Relaxed structures: PbSnSeTe

Hydrostatic pressure was applied to PbSnSeTe. The atoms and the lattice relaxed at each pressure.

PbSnSeTe (P4/mmm), unstable to distortion according to a learned potential, relaxed in LDA (GPAW):
{"group": "P4/mmm", "cell": {"a": 4.354, "c": 6.128}, "sites": [["Pb", "1a", 0, 0, 0], ["Se", "1b", 0, 0, 0.5], ["Sn", "1d", 0.5, 0.5, 0.5], ["Te", "1c", 0.5, 0.5, 0]]}

PbSnSeTe (P4/mmm), at 1 GPa, relaxed in LDA (GPAW):
{"group": "P4/mmm", "cell": {"a": 4.328, "c": 6.092}, "sites": [["Pb", "1a", 0, 0, 0], ["Se", "1b", 0, 0, 0.5], ["Sn", "1d", 0.5, 0.5, 0.5], ["Te", "1c", 0.5, 0.5, 0]]}

PbSnSeTe (P4/mmm), at 2 GPa, relaxed in LDA (GPAW):
{"group": "P4/mmm", "cell": {"a": 4.304, "c": 6.058}, "sites": [["Pb", "1a", 0, 0, 0], ["Se", "1b", 0, 0, 0.5], ["Sn", "1d", 0.5, 0.5, 0.5], ["Te", "1c", 0.5, 0.5, 0]]}

PbSnSeTe (P4/mmm), at 3 GPa, relaxed in LDA (GPAW):
{"group": "P4/mmm", "cell": {"a": 4.281, "c": 6.027}, "sites": [["Pb", "1a", 0, 0, 0], ["Se", "1b", 0, 0, 0.5], ["Sn", "1d", 0.5, 0.5, 0.5], ["Te", "1c", 0.5, 0.5, 0]]}

PbSnSeTe (P4/mmm), at 4 GPa, relaxed in LDA (GPAW):
{"group": "P4/mmm", "cell": {"a": 4.26, "c": 5.998}, "sites": [["Pb", "1a", 0, 0, 0], ["Se", "1b", 0, 0, 0.5], ["Sn", "1d", 0.5, 0.5, 0.5], ["Te", "1c", 0.5, 0.5, 0]]}
